Relaxed structures: NbAs

Films of NbAs with (110) faces were cut to different thicknesses. Each has the bulk's composition, and bare surfaces. The in-plane lattice was held at the bulk's, and all atoms relaxed.

The (110) surface of NbAs (I41md), 3.6 Å film, relaxed in PBEsol (GPAW):
6
Lattice="6.2857 0 0 -1.8809 4.4842 0 0 0 15.4328" pbc="T T F"
As 0.021 2.725 6.212
Nb -0.04 0.128 6.939
As 2.941 2.552 7.716
Nb 1.17 4.446 7.716
Nb -0.877 2.124 8.494
As 1.018 0.347 9.221
